Relaxed structures from a DFT study of interstitial N in As2Se3 (C2/m)

They can include metastable forms and reference structures, such as a clean host or a free molecule. Learned potentials proposed many of the starting structures, and made any amorphous part.

A periodic cell (As20NSe30, charge -3), relaxed in r2SCAN+rVV10:
51
Lattice="-0.8078 0 9.4708 6.8407 -9.333 0.0162 6.8407 9.333 0.0162" pbc="T T T"
Se 5.143 -5.557 0.26
Se 5.179 -1.749 0.338
Se 11.911 -0.115 0.309
Se 4.982 1.963 0.337
Se 4.859 5.511 0.429
As 9.364 -3.664 1.235
As 9.693 3.682 1.192
As 9.661 0.09 1.315
As 2.952 -1.726 1.368
As 2.681 1.729 1.608
Se 6.686 -3.318 2.496
Se 7.048 -7.815 2.715
Se 7.182 0.237 2.833
Se 7.235 3.735 2.938
Se 7.074 7.195 2.906
Se 3.647 0.041 3.082
Se 10.223 -1.903 3.222
Se 10.583 1.846 3.197
Se 3.13 3.734 3.306
Se 3.664 -3.664 3.421
N 6.653 -4.719 3.761
As 7.968 -1.766 3.994
As 8.386 1.905 4.187
As 7.851 -5.988 4.34
As 0.775 -0.22 4.305
As 8.184 5.519 4.331
As 5.058 -5.12 4.896
As 12.083 -0.118 5.258
As 4.672 -1.675 5.439
As 4.617 5.553 5.391
As 4.612 1.921 5.461
Se 9.244 -3.722 6.297
Se 2.479 -1.839 6.393
Se 9.416 3.716 6.433
Se 9.288 0.012 6.458
Se 2.395 1.756 6.469
Se 5.795 -3.511 6.629
Se 5.843 -7.689 6.723
Se 5.659 3.727 6.744
Se 5.721 0.165 6.795
Se 5.762 7.3 6.75
As 10.319 1.817 7.772
As 3.383 -3.864 8.115
As 10.126 -1.722 8.109
As 3.383 0.117 8.254
As 3.17 3.776 8.294
Se 7.706 -5.532 9.19
Se 7.814 -1.743 9.214
Se 7.976 5.54 9.205
Se 1.042 -0.116 9.306
Se 7.903 1.923 9.293

A periodic cell (As20NSe30, charge -1), relaxed in r2SCAN+rVV10:
51
Lattice="-0.8078 0 9.4708 6.8407 -9.333 0.0162 6.8407 9.333 0.0162" pbc="T T T"
Se 5.238 5.696 0.163
Se 5.027 -5.675 0.253
Se 11.901 0.07 0.266
Se 5.116 -1.87 0.367
Se 5.013 1.994 0.397
As 9.589 0.093 1.225
As 2.802 -1.826 1.3
As 2.682 1.993 1.281
As 9.535 3.749 1.255
As 9.454 -3.509 1.525
N 7.85 -3.047 2.517
Se 7.022 3.752 2.642
Se 7.072 7.463 2.64
Se 6.997 -7.69 2.727
Se 7.12 0.109 2.706
Se 6.57 -4.294 2.801
Se 10.446 -1.713 3.18
Se 3.491 0.003 3.221
Se 10.317 1.949 3.182
Se 3.353 -3.706 3.26
Se 3.132 3.808 3.319
As 8.154 -1.846 3.919
As 8.07 1.911 4.046
As 7.926 5.584 4.014
As 1.237 -0.115 4.06
As 7.783 -5.911 4.202
As 4.816 -5.55 5.439
As 4.878 -1.837 5.377
As 11.625 0.059 5.358
As 4.81 1.891 5.382
As 4.819 5.616 5.4
Se 9.382 0.032 6.181
Se 9.443 -3.696 6.335
Se 2.677 -1.825 6.345
Se 9.429 3.808 6.302
Se 2.618 1.818 6.354
Se 5.876 0.053 6.668
Se 5.775 3.753 6.749
Se 5.818 7.514 6.654
Se 5.726 -7.451 6.797
Se 5.871 -3.7 6.756
As 3.374 0.092 8.118
As 10.138 1.907 8.075
As 3.456 -3.667 8.214
As 10.271 -1.896 8.185
As 3.386 3.889 8.293
Se 1.099 0.032 9.104
Se 7.811 1.929 9.148
Se 7.948 -1.795 9.151
Se 7.949 5.67 9.154
Se 7.858 -5.493 9.265

A periodic cell (As20NSe30, charge +1), relaxed in r2SCAN+rVV10:
51
Lattice="-0.8078 0 9.4708 6.8407 -9.333 0.0162 6.8407 9.333 0.0162" pbc="T T T"
Se 5.038 -5.564 0.297
Se 5.094 -1.83 0.3
Se 12.077 -0.005 0.289
Se 5.087 1.846 0.3
Se 5.029 5.567 0.3
N 2.112 -0.005 0.454
As 9.569 -3.773 1.314
As 9.379 -0.002 1.293
As 9.575 3.775 1.305
As 2.691 -1.696 1.386
As 2.682 1.693 1.387
Se 7.269 0.007 2.604
Se 7.156 -7.493 2.796
Se 7.126 -3.806 2.79
Se 7.126 3.809 2.772
Se 7.158 7.483 2.797
Se 10.299 -1.903 3.199
Se 10.296 1.907 3.202
Se 3.564 3.697 3.25
Se 3.569 -3.697 3.26
Se 3.509 0.003 3.291
As 8.124 -1.99 4.148
As 8.104 1.967 4.115
As 8.146 -5.652 4.164
As 1.276 -0.003 4.202
As 8.143 5.645 4.16
As 4.645 -5.547 5.201
As 4.64 5.548 5.199
As 4.765 -1.974 5.38
As 11.668 0.003 5.376
As 4.765 1.975 5.39
Se 9.3 -3.707 6.291
Se 2.554 -1.902 6.272
Se 9.458 0.004 6.32
Se 2.547 1.904 6.266
Se 9.319 3.716 6.319
Se 5.762 -7.388 6.64
Se 5.755 7.386 6.636
Se 5.747 -3.797 6.677
Se 5.735 3.808 6.683
Se 5.65 0.007 6.902
As 10.284 -1.884 8.128
As 10.284 1.893 8.122
As 3.306 -3.684 8.188
As 3.597 -0.001 8.212
As 3.298 3.675 8.199
Se -0.017 -0.01 8.715
Se 7.849 -5.722 9.204
Se 7.89 -1.879 9.196
Se 7.893 1.889 9.197
Se 7.858 5.724 9.197

A periodic cell (As20NSe30, charge +1, atomic moments summing to 1.3 μB), relaxed in r2SCAN+rVV10:
51
Lattice="-0.8078 0 9.4708 6.8407 -9.333 0.0162 6.8407 9.333 0.0162" pbc="T T T"
Se 5.003 -5.596 0.327
Se 5.18 -1.868 0.305
Se 5.179 1.875 0.3
Se 4.995 5.6 0.325
N 2.324 0 0.441
Se 11.779 -0.005 0.406
As 9.529 -3.75 1.315
As 9.446 0 1.297
As 9.536 3.752 1.316
As 2.827 -1.696 1.373
As 2.826 1.698 1.372
Se 7.208 -7.493 2.735
Se 7.059 -3.806 2.744
Se 6.978 0.003 2.723
Se 7.06 3.806 2.737
Se 7.203 7.493 2.734
Se 10.201 -1.863 3.16
Se 10.201 1.862 3.162
Se 3.544 -3.755 3.268
Se 3.547 0 3.314
Se 3.544 3.756 3.26
As 8.119 -5.629 4.144
As 7.967 -1.884 4.055
As 7.966 1.883 4.053
As 8.111 5.629 4.137
As 1.252 0 4.153
As 4.684 -5.591 5.285
As 4.684 5.592 5.286
As 4.772 -1.98 5.362
As 11.678 -0.001 5.411
As 4.77 1.98 5.361
Se 9.345 -3.732 6.339
Se 2.588 -1.897 6.288
Se 9.444 0.001 6.315
Se 2.585 1.898 6.285
Se 9.348 3.734 6.348
Se 5.799 -7.445 6.695
Se 5.768 -3.818 6.669
Se 5.761 3.818 6.671
Se 5.795 7.442 6.699
Se 5.721 0.003 6.843
As 3.314 -3.728 8.17
As 10.184 -1.876 8.177
As 3.683 -0.003 8.217
As 10.189 1.876 8.177
As 3.309 3.726 8.172
Se 0.261 0.001 8.644
Se 7.88 -5.774 9.206
Se 7.854 -1.928 9.151
Se 7.861 1.929 9.151
Se 7.888 5.769 9.206

A periodic cell (As20NSe30, charge +3), relaxed in r2SCAN+rVV10:
51
Lattice="-0.8078 0 9.4708 6.8407 -9.333 0.0162 6.8407 9.333 0.0162" pbc="T T T"
Se 5.078 -5.584 0.251
Se 5.077 -1.881 0.255
Se 11.866 -0.017 0.372
Se 5.021 1.884 0.358
Se 4.975 5.602 0.586
As 9.407 -3.734 1.105
As 9.465 0.077 1.233
As 2.618 1.795 1.213
As 2.78 -1.877 1.361
As 9.622 3.747 1.373
Se 6.696 -3.733 2.335
Se 6.886 -7.564 2.492
Se 6.891 0.099 2.497
Se 7.112 3.736 2.734
Se 7.11 7.461 2.729
Se 3.389 0.184 3.222
Se 10.236 1.682 3.236
Se 3.486 -3.732 3.278
Se 9.887 -2.081 3.408
Se 3.048 3.941 3.392
As 7.466 -5.596 3.808
As 7.465 -1.871 3.811
As 1.129 0.042 4.024
As 7.979 1.825 4.046
As 8.059 5.599 4.114
N 9.441 -3.736 4.29
As 4.797 -5.611 5.381
As 4.798 -1.854 5.383
As 11.843 -0.075 5.544
As 5.006 1.939 5.525
As 5.36 5.595 5.662
Se 9.797 -3.735 6.162
Se 2.574 -1.784 6.28
Se 9.413 3.651 6.293
Se 9.593 -0.113 6.396
Se 2.755 1.976 6.383
Se 5.756 -3.734 6.721
Se 5.838 -7.461 6.802
Se 5.839 -0.006 6.803
Se 6.076 3.699 7.027
Se 6.076 7.491 7.026
As 3.391 0.004 8.048
As 10.232 1.858 8.061
As 3.412 -3.73 8.213
As 10.336 -1.818 8.313
As 3.492 3.679 8.29
Se 7.913 -5.596 9.002
Se 7.915 -1.875 9.004
Se 1.035 -0.005 9.184
Se 7.874 1.871 9.204
Se 7.894 5.6 9.349

A periodic cell (As20NSe30, atomic moments summing to 0.7 μB), relaxed in r2SCAN+rVV10:
51
Lattice="-0.8078 0 9.4708 6.8407 -9.333 0.0162 6.8407 9.333 0.0162" pbc="T T T"
Se 4.978 -5.566 0.324
Se 4.928 -1.769 0.289
Se 11.82 0 0.29
Se 4.929 1.773 0.288
Se 4.985 5.572 0.317
N 2.009 0.003 0.663
As 9.517 -3.787 1.347
As 9.503 0.002 1.288
As 2.683 -1.634 1.428
As 2.684 1.641 1.427
As 9.511 3.791 1.351
Se 7.065 -3.771 2.741
Se 7.058 0.001 2.709
Se 7.058 3.766 2.741
Se 7.04 -7.481 2.844
Se 7.036 7.484 2.841
Se 10.277 -1.893 3.158
Se 10.276 1.892 3.159
Se 3.452 -3.743 3.254
Se 3.41 -0.001 3.312
Se 3.458 3.744 3.254
As 8.047 -5.585 4.146
As 8.059 -1.869 4.062
As 8.057 1.866 4.063
As 8.04 5.586 4.139
As 1.093 0.001 4.206
As 4.719 -5.572 5.36
As 5.087 -1.91 5.381
As 5.087 1.911 5.379
As 4.719 5.57 5.357
As 11.67 0.001 5.455
Se 2.781 -1.871 6.133
Se 2.782 1.87 6.135
Se 9.354 -3.753 6.31
Se 9.423 0.003 6.286
Se 9.354 3.756 6.315
Se 5.77 -7.419 6.743
Se 6.027 0.001 6.699
Se 5.769 7.419 6.742
Se 5.846 -3.785 6.758
Se 5.842 3.784 6.76
As 3.406 -0.004 7.828
As 10.14 -1.898 8.176
As 10.14 1.899 8.177
As 3.289 -3.673 8.256
As 3.289 3.672 8.256
Se 0.95 -0.003 8.352
Se 7.834 -5.718 9.198
Se 7.831 -1.892 9.193
Se 7.832 1.889 9.192
Se 7.834 5.713 9.197

A periodic cell (As20NSe30, charge +2, atomic moments summing to 0.7 μB), relaxed in r2SCAN+rVV10:
51
Lattice="-0.8078 0 9.4708 6.8407 -9.333 0.0162 6.8407 9.333 0.0162" pbc="T T T"
Se 5.041 -5.557 0.321
Se 5.075 -1.834 0.323
Se 12.1 -0.008 0.311
Se 5.07 1.846 0.319
Se 5.032 5.557 0.313
N 2.072 -0.005 0.455
As 9.569 -3.771 1.321
As 9.402 0.002 1.292
As 9.576 3.777 1.321
As 2.679 -1.704 1.389
As 2.672 1.703 1.388
Se 7.253 0.004 2.553
Se 7.158 -7.494 2.772
Se 7.111 -3.791 2.765
Se 7.113 3.791 2.752
Se 7.16 7.484 2.773
Se 3.536 -3.71 3.249
Se 10.297 -1.905 3.176
Se 3.513 0.001 3.235
Se 10.292 1.91 3.183
Se 3.533 3.712 3.236
As 8.111 -1.958 4.095
As 8.094 1.939 4.076
As 8.114 5.636 4.148
As 8.118 -5.644 4.151
As 1.27 -0.002 4.184
As 4.688 -5.543 5.255
As 4.681 5.544 5.252
As 4.763 -1.955 5.385
As 11.693 0.004 5.381
As 4.762 1.956 5.388
Se 9.339 -3.708 6.313
Se 2.557 -1.915 6.272
Se 2.55 1.914 6.263
Se 9.356 3.714 6.34
Se 9.496 0.003 6.356
Se 5.802 -7.402 6.657
Se 5.76 -3.771 6.686
Se 5.75 3.78 6.688
Se 5.796 7.399 6.651
Se 5.654 0.008 6.898
As 10.261 -1.924 8.123
As 10.263 1.931 8.122
As 3.313 -3.688 8.224
As 3.573 -0.002 8.204
As 3.302 3.681 8.225
Se -0.055 -0.008 8.741
Se 7.845 -5.72 9.207
Se 7.891 -1.885 9.175
Se 7.895 1.901 9.175
Se 7.854 5.72 9.203

A periodic cell (As20NSe30, charge +3), relaxed in r2SCAN+rVV10:
51
Lattice="-0.8078 0 9.4708 6.8407 -9.333 0.0162 6.8407 9.333 0.0162" pbc="T T T"
Se 5.054 -5.543 0.24
Se 11.979 0.008 0.187
Se 4.971 -1.812 0.323
Se 4.958 1.814 0.348
Se 5.051 5.567 0.266
As 9.504 -3.658 1.267
As 9.509 3.677 1.282
As 9.622 0.001 1.36
As 2.506 -1.961 1.498
As 2.523 1.978 1.499
Se 6.958 -7.394 2.643
Se 7.051 -3.624 2.619
Se 7.22 0.006 2.669
Se 7.078 3.634 2.654
Se 6.979 7.405 2.656
Se 3.251 0.021 3.131
Se 10.366 -1.912 3.227
Se 10.388 1.905 3.249
Se 3.317 -3.639 3.295
Se 3.277 3.662 3.289
As 7.843 -5.493 4.039
As 8.121 -1.853 4.045
As 1.032 0.013 4
As 8.146 1.848 4.069
As 7.898 5.497 4.063
As 11.677 0.012 5.33
As 4.909 -5.531 5.418
As 5.26 -1.809 5.437
As 5.271 1.838 5.445
As 4.959 5.538 5.444
Se 2.841 -1.613 6.106
Se 2.846 1.658 6.116
Se 9.517 -3.813 6.249
Se 9.477 3.811 6.243
Se 9.47 -0.002 6.282
Se 5.831 -7.444 6.705
Se 5.85 7.462 6.726
Se 5.883 -3.685 6.869
Se 6.008 0.012 6.876
Se 5.922 3.7 6.886
N 2.924 0.02 6.984
As 10.288 -1.838 8.104
As 10.27 1.846 8.108
As 3.292 -3.819 8.187
As 3.288 3.851 8.191
As 2.988 0.002 8.818
Se 7.809 -5.495 9.17
Se 7.92 -1.805 9.206
Se 7.915 1.833 9.217
Se 7.799 5.509 9.21
Se 0.678 -0.005 9.326

A periodic cell (As20NSe30, charge +3), relaxed in r2SCAN+rVV10:
51
Lattice="-0.8078 0 9.4708 6.8407 -9.333 0.0162 6.8407 9.333 0.0162" pbc="T T T"
Se 11.972 0.119 0.236
Se 4.944 -1.86 0.319
Se 4.981 1.857 0.301
Se 5.032 5.63 0.253
Se 4.98 -5.567 0.369
As 9.51 -3.713 1.197
As 9.438 3.738 1.248
As 2.681 -1.99 1.333
As 9.594 0.129 1.317
As 2.698 1.972 1.399
Se 7.001 3.721 2.629
Se 7.163 -0.007 2.677
Se 7.07 -7.425 2.796
Se 7.099 -3.636 2.806
Se 6.952 7.474 2.758
Se 3.328 -3.663 3.05
Se 3.454 3.667 3.136
Se 3.453 -0.063 3.198
Se 10.269 1.985 3.175
Se 10.395 -1.923 3.36
As 8.026 1.916 4.032
As 7.893 5.593 4.017
As 8.064 -5.575 4.109
As 1.246 -0.012 4.081
As 8.049 -1.817 4.168
As 11.45 -0.438 5.068
As 4.928 1.797 5.446
As 4.739 5.359 5.381
As 4.872 -1.89 5.525
As 5.108 -5.761 5.879
Se 2.672 1.868 6.227
Se 2.588 -1.919 6.303
Se 9.494 0.094 6.316
Se 9.623 3.759 6.261
Se 9.365 -3.724 6.358
Se 5.732 7.245 6.535
Se 5.73 -0.014 6.937
Se 5.774 3.657 6.885
Se 6.464 -8.355 6.977
Se 5.844 -3.616 7.03
N 5.279 -7.043 7.304
As 10.18 -1.883 8.085
As 3.241 0.085 8.119
As 3.31 -3.665 8.157
As 10.396 1.952 8.24
As 3.378 3.719 8.197
Se 0.72 0.277 9.002
Se 7.794 5.615 9.131
Se 7.891 -1.837 9.159
Se 7.882 1.803 9.169
Se 7.817 -5.545 9.28

A periodic cell (As20NSe30, atomic moments summing to 0.7 μB), relaxed in r2SCAN+rVV10:
51
Lattice="-0.8078 0 9.4708 6.8407 -9.333 0.0162 6.8407 9.333 0.0162" pbc="T T T"
Se 5.037 -5.625 0.198
Se 5.042 -1.862 0.183
Se 11.807 0.073 0.439
Se 4.989 1.786 0.427
Se 4.926 5.612 0.553
As 2.707 -1.868 1.238
As 9.448 -0.008 1.278
As 2.631 1.874 1.264
As 9.545 3.718 1.293
As 9.325 -3.734 1.385
Se 6.939 -7.526 2.698
Se 6.92 -3.739 2.728
Se 6.932 0.056 2.719
Se 7.138 3.745 2.718
Se 7.141 7.475 2.719
Se 10.151 -1.84 3.089
Se 3.311 3.701 3.074
Se 3.55 -3.738 3.171
Se 3.414 0.073 3.328
Se 10.246 1.794 3.289
As 7.895 -5.671 4.026
As 7.912 -1.79 4.043
As 1.159 0.011 4.108
As 8.015 1.866 4.123
As 8.171 5.607 4.082
As 5.38 5.596 5.25
As 4.7 -5.659 5.342
As 4.696 -1.817 5.33
As 11.586 -0.067 5.42
As 4.726 1.906 5.374
Se 9.746 -3.742 5.557
Se 2.504 -1.855 6.27
Se 9.364 -0.157 6.29
Se 2.531 2.028 6.309
Se 9.341 3.718 6.274
Se 5.711 -7.536 6.735
Se 5.693 -3.744 6.697
Se 5.717 0.061 6.709
Se 5.772 3.806 6.8
Se 5.77 7.397 6.805
N 9.633 -3.749 7.334
As 3.374 -3.737 8.06
As 3.34 0.066 8.202
As 10.169 1.803 8.233
As 3.276 3.946 8.249
As 10.09 -2.1 8.265
Se 0.979 -0.067 9.113
Se 7.75 -5.64 9.215
Se 7.732 -1.854 9.207
Se 7.802 1.931 9.152
Se 7.837 5.605 9.271

A periodic cell (As20NSe30, atomic moments summing to 0.7 μB), relaxed in r2SCAN+rVV10:
51
Lattice="-0.8078 0 9.4708 6.8407 -9.333 0.0162 6.8407 9.333 0.0162" pbc="T T T"
Se 5.036 -5.665 0.23
Se 5.151 5.689 0.225
Se 5.108 -1.863 0.345
Se 11.895 0.078 0.263
Se 5.004 1.986 0.392
As 9.577 0.116 1.225
As 9.552 3.756 1.247
As 2.797 -1.836 1.298
As 2.685 1.963 1.316
As 9.465 -3.515 1.471
N 7.856 -3.071 2.482
Se 7.04 3.758 2.635
Se 7.085 7.444 2.645
Se 6.998 -7.684 2.706
Se 6.593 -4.324 2.711
Se 7.12 0.092 2.686
Se 3.386 -3.704 3.247
Se 10.445 -1.734 3.153
Se 3.474 0.044 3.208
Se 10.301 1.914 3.164
Se 3.156 3.838 3.299
As 8.164 -1.868 3.893
As 8.046 1.909 4.023
As 7.964 5.573 4.023
As 1.216 -0.114 4.054
As 7.799 -5.907 4.178
As 4.801 -5.558 5.41
As 4.871 -1.815 5.376
As 11.681 0.03 5.406
As 4.821 1.917 5.444
As 4.846 5.612 5.446
Se 9.426 0.007 6.201
Se 9.455 -3.693 6.325
Se 2.668 -1.806 6.335
Se 9.426 3.795 6.294
Se 2.614 1.843 6.367
Se 5.856 -3.703 6.72
Se 5.868 0.055 6.706
Se 5.834 7.498 6.738
Se 5.744 -7.444 6.805
Se 5.769 3.77 6.844
As 3.37 0.097 8.141
As 10.155 1.901 8.074
As 3.443 -3.66 8.188
As 10.244 -1.864 8.162
As 3.354 3.874 8.285
Se 7.931 -1.814 9.143
Se 1.084 0.059 9.139
Se 7.82 1.924 9.145
Se 7.945 5.671 9.156
Se 7.81 -5.441 9.304

A periodic cell (As20NSe30, charge -1), relaxed in r2SCAN+rVV10:
51
Lattice="-0.8078 0 9.4708 6.8407 -9.333 0.0162 6.8407 9.333 0.0162" pbc="T T T"
Se 5.105 -1.864 0.246
Se 4.962 -5.565 0.339
Se 11.835 0.054 0.337
Se 4.958 1.836 0.344
Se 4.988 5.555 0.327
As 9.477 -3.893 1.178
As 9.483 0.17 1.171
As 2.622 1.885 1.26
As 9.465 3.715 1.275
As 2.731 -1.864 1.393
Se 7.232 7.467 2.613
Se 7.023 -7.451 2.767
Se 6.987 -3.7 2.827
Se 6.991 -0.027 2.824
Se 7.027 3.721 2.763
Se 10.163 -1.862 3.056
Se 10.243 1.826 3.143
Se 3.397 3.781 3.128
Se 3.459 -3.769 3.186
Se 3.456 0.044 3.189
As 8.026 -5.585 4.083
As 1.238 0.028 4.059
As 8.032 1.858 4.083
As 8.083 5.575 4.074
As 7.929 -1.861 4.204
N 11.375 -1.876 4.378
As 11.79 -0.267 5.326
As 4.939 5.843 5.311
As 4.853 -1.862 5.44
As 5.007 -5.623 5.537
As 5.014 1.899 5.542
Se 2.714 1.907 6.218
Se 9.55 3.703 6.234
Se 9.534 -3.725 6.276
Se 2.583 -1.862 6.263
Se 9.545 -0.007 6.268
Se 5.829 -3.673 6.828
Se 5.83 -0.053 6.831
Se 5.955 7.452 6.865
Se 5.887 -7.289 7.073
Se 5.89 3.562 7.082
As 10.105 -1.868 8.102
As 10.368 1.901 8.122
As 3.519 3.7 8.113
As 3.34 -3.692 8.194
As 3.339 -0.038 8.196
Se 7.844 -1.862 9.012
Se 7.783 -5.629 9.125
Se 7.781 1.9 9.124
Se 0.999 -0.041 9.186
Se 7.842 5.646 9.203

A periodic cell (As20NSe30, charge -1), relaxed in r2SCAN+rVV10:
51
Lattice="-0.8078 0 9.4708 6.8407 -9.333 0.0162 6.8407 9.333 0.0162" pbc="T T T"
Se 4.996 -5.586 0.333
Se 4.936 -1.759 0.291
Se 11.831 0.001 0.293
Se 4.937 1.761 0.287
Se 4.997 5.588 0.33
N 2.025 0.003 0.665
As 9.512 0.002 1.248
As 9.519 -3.789 1.344
As 9.516 3.793 1.34
As 2.667 -1.621 1.444
As 2.665 1.629 1.439
Se 7.054 -3.783 2.747
Se 7.059 -0.002 2.711
Se 7.055 3.785 2.744
Se 7.046 -7.484 2.884
Se 7.043 7.485 2.884
Se 10.276 -1.862 3.159
Se 10.272 1.863 3.159
Se 3.475 -3.753 3.283
Se 3.442 0.002 3.346
Se 3.479 3.752 3.285
As 8.06 -1.877 4.064
As 8.054 1.873 4.059
As 8.063 -5.576 4.164
As 1.151 -0.001 4.232
As 8.06 5.578 4.162
As 4.668 -5.567 5.292
As 4.668 5.566 5.291
As 5.088 -1.913 5.36
As 5.085 1.917 5.36
As 11.671 0.001 5.457
Se 2.788 -1.877 6.157
Se 2.787 1.876 6.158
Se 9.328 -3.733 6.312
Se 9.411 0.001 6.279
Se 9.329 3.735 6.314
Se 5.761 -7.418 6.737
Se 5.85 -3.802 6.701
Se 5.998 0 6.704
Se 5.846 3.803 6.704
Se 5.761 7.418 6.735
As 3.338 -0.004 7.824
As 10.154 -1.899 8.149
As 10.154 1.9 8.147
As 3.311 -3.649 8.298
Se 0.895 -0.004 8.342
As 3.31 3.646 8.298
Se 7.845 -5.698 9.207
Se 7.834 -1.908 9.179
Se 7.834 1.905 9.177
Se 7.847 5.694 9.207

A periodic cell (As40NSe60, atomic moments summing to 0.7 μB), relaxed in r2SCAN+rVV10:
101
Lattice="-13.6814 0 -0.0324 -6.0329 9.333 -9.487 -6.0329 -9.333 -9.487" pbc="T T T"
Se -13.919 0.003 -18.671
As -16.237 -0.015 -17.675
Se -11.846 -1.926 -16.229
Se -18.708 -0.009 -16.247
Se -11.906 1.647 -16.172
Se -15.451 -1.86 -15.809
Se -22.299 0.012 -15.803
Se -15.488 1.87 -15.819
As -10.83 -3.76 -14.856
As -17.685 -1.857 -14.875
As -17.712 1.868 -14.888
As -10.847 -0.139 -14.83
As -11.002 3.436 -14.74
As -14.09 -3.738 -13.567
As -20.918 -1.884 -13.596
As -14.111 0.008 -13.606
As -20.924 1.842 -13.56
As -14.146 3.75 -13.568
Se -9.494 -5.594 -12.678
Se -16.32 -3.697 -12.652
Se -16.329 0.017 -12.664
Se -9.452 -1.875 -12.605
Se -16.368 3.757 -12.633
Se -9.496 5.56 -12.609
Se -9.453 1.795 -12.54
Se -13.062 -1.848 -12.254
Se -13.137 -5.597 -12.152
Se -19.91 -3.748 -12.234
Se -19.883 -0.007 -12.245
Se -13.125 1.874 -12.208
Se -19.927 3.719 -12.195
Se -13.118 5.606 -12.21
As -8.781 -7.493 -10.824
As -8.717 -3.742 -10.773
As -15.493 -1.86 -10.803
As -15.54 1.882 -10.828
As -8.712 3.719 -10.762
As -15.554 5.63 -10.794
As -8.749 7.431 -10.798
As -15.575 -5.495 -10.703
As -8.667 -0.014 -10.739
Se -17.834 -1.807 -9.86
Se -11.127 -7.492 -9.809
Se -11.056 -3.72 -9.832
Se -11.001 -0.017 -9.797
Se -17.891 1.89 -9.831
Se -11.049 3.717 -9.785
Se -17.892 5.623 -9.811
Se -11.079 7.441 -9.804
Se -17.955 -5.469 -9.713
Se -7.927 -5.704 -9.214
Se -14.566 -3.702 -9.245
Se -14.645 0.05 -9.208
Se -14.676 3.756 -9.183
Se -7.853 5.616 -9.153
Se -14.696 7.499 -9.174
Se -14.757 -7.4 -9.112
Se -7.819 -1.957 -9.094
Se -7.829 1.866 -9.112
As -16.997 0.097 -8.252
As -17.086 -7.404 -8.184
As -10.263 -5.634 -8.226
As -10.164 -1.891 -8.156
As -10.166 1.864 -8.155
As -17.003 3.767 -8.202
As -10.189 5.597 -8.173
As -17.013 7.496 -8.201
As -17.091 -3.534 -8.07
N -5.006 -3.085 -7.004
Se -12.717 -5.609 -6.772
Se -12.652 -1.836 -6.784
Se -5.744 0.078 -6.772
Se -12.643 5.599 -6.759
Se -6.257 -4.359 -6.718
Se -12.637 1.867 -6.742
Se -5.793 3.738 -6.728
Se -16.094 -1.769 -6.371
Se -16.221 1.881 -6.351
Se -16.477 -5.534 -6.272
Se -9.489 -3.755 -6.278
Se -9.399 -0.014 -6.311
Se -9.412 3.739 -6.31
Se -16.24 5.607 -6.34
As -4.703 -1.901 -5.577
As -11.733 -3.728 -5.411
As -11.63 0.007 -5.366
As -4.777 1.877 -5.371
As -11.643 3.735 -5.374
As -14.913 -3.76 -4.076
As -8.073 -1.857 -4.113
As -14.9 -0.007 -4.08
As -8.088 1.883 -4.08
As -14.896 3.716 -4.101
Se -3.476 -0.065 -3.227
Se -10.324 1.869 -3.183
Se -10.298 -1.833 -3.146
Se -13.915 -1.89 -2.719
Se -7.067 0.004 -2.745
Se -13.932 1.875 -2.668
As -9.565 0.044 -1.328
Se -11.879 0.024 -0.351

A periodic cell (As40NSe60, charge +2, atomic moments summing to 0.7 μB), relaxed in r2SCAN+rVV10:
101
Lattice="-13.6814 0 -0.0324 -6.0329 9.333 -9.487 -6.0329 -9.333 -9.487" pbc="T T T"
Se -13.958 0.005 -18.65
As -16.307 0.01 -17.728
Se -11.848 -1.88 -16.3
Se -18.772 0.003 -16.275
Se -11.847 1.878 -16.297
Se -15.533 -1.898 -15.872
Se -22.325 -0.007 -15.87
Se -15.534 1.898 -15.875
As -10.823 -3.688 -14.867
As -17.764 -1.863 -14.919
As -10.888 -0.001 -14.924
As -17.768 1.878 -14.924
As -10.827 3.69 -14.863
As -14.225 -0.003 -13.773
As -14.232 -3.818 -13.749
As -21.051 -1.953 -13.664
As -21.072 1.949 -13.671
As -14.201 3.803 -13.733
Se -9.554 -5.614 -12.693
Se -9.573 -1.899 -12.731
Se -16.37 0.007 -12.677
Se -9.588 1.9 -12.725
Se -9.558 5.627 -12.707
Se -16.389 -3.707 -12.638
Se -16.371 3.711 -12.641
Se -13.156 -1.916 -12.479
Se -13.15 1.906 -12.454
Se -13.114 -5.576 -12.314
Se -20.017 -3.745 -12.269
Se -20.027 3.742 -12.28
Se -13.109 5.573 -12.295
Se -20.152 0.002 -12.096
As -15.489 -1.928 -10.906
As -15.489 1.925 -10.896
As -8.763 -7.459 -10.797
As -15.548 -5.629 -10.797
As -8.818 -3.694 -10.809
As -8.555 -0.003 -10.774
As -8.829 3.688 -10.812
As -15.552 5.618 -10.794
As -8.766 7.463 -10.796
Se -12.119 -0.024 -10.256
Se -11.102 -7.436 -9.848
Se -17.886 -5.572 -9.831
Se -11.128 -3.598 -9.829
Se -17.853 -1.859 -9.822
Se -17.862 1.846 -9.825
Se -11.134 3.591 -9.829
Se -17.891 5.565 -9.837
Se -11.103 7.43 -9.841
Se -14.691 -7.474 -9.197
Se -7.926 -5.538 -9.173
Se -14.654 -3.741 -9.232
Se -7.852 -1.83 -9.193
Se -14.337 0.011 -9.236
Se -7.856 1.842 -9.205
Se -14.659 3.743 -9.223
Se -7.925 5.549 -9.181
Se -14.694 7.479 -9.194
N -10.831 0 -9.032
As -17.043 -7.481 -8.211
As -10.246 -5.545 -8.211
As -16.983 -3.74 -8.207
As -17.136 -0.003 -8.202
As -16.994 3.743 -8.203
As -10.243 5.559 -8.212
As -17.048 7.483 -8.214
As -10.25 -1.72 -8.121
As -10.25 1.726 -8.131
Se -5.577 0.009 -6.924
Se -12.715 -5.567 -6.763
Se -5.74 -3.745 -6.753
Se -5.749 3.756 -6.763
Se -12.706 5.577 -6.756
Se -12.641 -1.833 -6.708
Se -12.637 1.841 -6.708
Se -16.224 -5.633 -6.323
Se -9.439 -3.731 -6.317
Se -16.193 -1.894 -6.312
Se -9.391 0 -6.279
Se -16.206 1.903 -6.301
Se -9.435 3.724 -6.316
Se -16.225 5.63 -6.334
As -11.665 -3.732 -5.376
As -11.656 3.743 -5.37
As -4.694 -1.961 -5.333
As -11.623 0.008 -5.283
As -4.721 1.963 -5.345
As -14.941 -3.703 -4.152
As -8.053 -1.872 -4.11
As -14.914 0.003 -4.104
As -8.051 1.856 -4.117
As -14.944 3.704 -4.143
Se -10.303 -1.88 -3.198
Se -10.299 1.875 -3.206
Se -3.475 0.011 -3.149
Se -13.936 -1.876 -2.74
Se -7.057 -0.004 -2.739
Se -13.931 1.88 -2.74
As -9.523 -0.008 -1.332
Se -11.87 0.001 -0.362
